Orthorhombic Y2Ni3Ge3Si2 from first principles

The starting structure is that of La2Ir3Ge5 (Ibam), with Ir replaced by Ni, La replaced by Y, and the Ge on one of its sites replaced by Si.

VASP relaxed the atoms and the lattice in PBE, with PBE PAW potentials (Si, Ni_pv, Ge_d, Y_sv), a 520 eV cutoff, Gaussian smearing of 0.1 eV and 5×5×5 k-points along the computed cell's own vectors. The spins are collinear and spin–orbit coupling is left out, so no moment has an orbital part. An atom's moment is the part within a sphere round it, so the atoms' moments needn't add up to the cell's.

Computing times, on virtual CPUs of a shared server
Method | k-points | Work | Runs | Total CPU time
PBE (VASP) | 5×5×5 | 1 cell of 20 atoms, relaxed | 4 | 5.7 h
A total includes any relaxation, mostly from another method's geometry, and further runs for band edges, spin states, other properties or references, whose cells and meshes can differ.

The PBE formation energy is against the pure elements, each relaxed by the same method, and has no fitted corrections. In a test on known compounds, such values lay typically 0.05 eV per atom from measured enthalpies, and over 0.18 in one case of ten. It doesn't show whether the crystal is stable against other compounds.

The crystal is orthorhombic, Ibam (No. 72), with a = 9.734 Å, b = 11.360 Å, c = 5.782 Å. These and the sites are of the conventional cell, and the computed one has 20 atoms.

Element | Site | Position | Spin moment in PBE (μB)
Si | 8g | 0, 0.2721, 1/4 | 0.00
Ni | 8j | 0.3948, 0.3562, 0 | 0.00
Ni | 4b | 0, 1/2, 1/4 | 0.00
Ge | 4a | 0, 0, 1/4 | 0.00
Ge | 8j | 0.1595, 0.3963, 0 | 0.00
Y | 8j | 0.2337, 0.1341, 0 | 0.00

Net spin moment of the 20-atom cell: PBE gives 0.00 μB
Formation energy: PBE gives −0.693 eV/atom
Volume: PBE gives 15.98 Å³ per atom

In PBE the state given has no atom with a moment of 0.1 μB or more, and no gap or one of under 0.1 eV. Its spins started with sizes of 1.5 μB on Ni. The crystal was first relaxed from a start with parallel spins, and two other patterns of signs were then tried at that geometry. Both ended with much the same moments as the first. An order that wasn't tried may lie lower. The relaxation kept the symmetry of the atoms and their starting spins. Any distortions of under 0.02 Å were then averaged out.